Crystal record: Ru4Co2NiAl7 (C2/m)

The starting structure is that of RuAl (Pm-3m), with 2/7 of the Ru replaced by Co and 1/7 of the Ru replaced by Ni in one ordered arrangement.

Method
Structure relaxed by PBEsol in our DFT code. Also run on that structure: the hybrid HSE06 (our DFT code) and MS-B86bl (VASP). Relaxed separately: the machine-learned potential PET-OMat-S.

Computing times, on virtual CPUs of a shared AMD EPYC server
Method | k-points | One run
PBEsol (our DFT code) | 7×7×7 | 83 s on 1 CPU
MS-B86bl (VASP) | 7×7×7 | not given
r2SCAN (VASP) | 7×7×7 | not given
HSE06 (our DFT code) | 7×7×7 | 2.1 min on 12 CPUs
HISS (our DFT code) | 7×7×7 | 64 s on 12 CPUs
PET-OMat-S | n/a | 1.6 s on 1 CPU
One run is the wall time to compute the 14-atom cell from scratch, at fixed geometry with those k-points, plus any analysis of its bands, orbitals and charges, which differs between methods.

The properties listed below are for a state with no moment on Co or Ni. HSE06 tends to make a metal's bands too wide and its moments too large, so a GGA is often nearer to measurement. MS-B86bl is a meta-GGA “made simple”, meant for molecules on metals. The density of states is a broadened average over interpolated bands, and can be 20% or more from the value at the Fermi level itself.

Structure
data_Ru4Co2NiAl7
_symmetry_space_group_name_H-M 'C2/m'
_symmetry_Int_Tables_number 12
_cell_length_a 12.405
_cell_length_b 4.127
_cell_length_c 8.752
_cell_angle_alpha 90
_cell_angle_beta 128.91
_cell_angle_gamma 90
loop_
_atom_site_label
_atom_site_fract_x
_atom_site_fract_y
_atom_site_fract_z
Al1 0.4293 0 0.2211
Al2 0.146 0 0.075
Al3 0.2831 0 0.6384
Al4 0 0 0.5
Co1 0.3579 0 0.4321
Ni1 0 0.5 0
Ru1 0.0715 0 0.2825
Ru2 0.7847 0 0.146

Properties
Property | Method and value
Formation energy (eV/atom) | PBEsol gives −0.666, PET-OMat-S gives −0.663
Volume per atom (Å³) | PBEsol gives 12.45, PET-OMat-S gives 12.81
Bulk modulus (GPa) | PBEsol gives 205, PET-OMat-S gives 186
Density of states within 0.4 eV of E_F (states/eV per atom) | PBEsol gives 0.48, HSE06 gives 0.22, MS-B86bl gives 0.34
Shear modulus (GPa) | PBEsol gives 121, PET-OMat-S gives 110
Debye temperature from elasticity (K) | PBEsol gives 580, PET-OMat-S gives 555

It has no band gap in PBEsol, and the states at the Fermi level are mainly Ru d and Co d. It has none in HSE06 or HISS either.

Stability
At 0 K, PBEsol finds no imaginary vibration at the zone centre.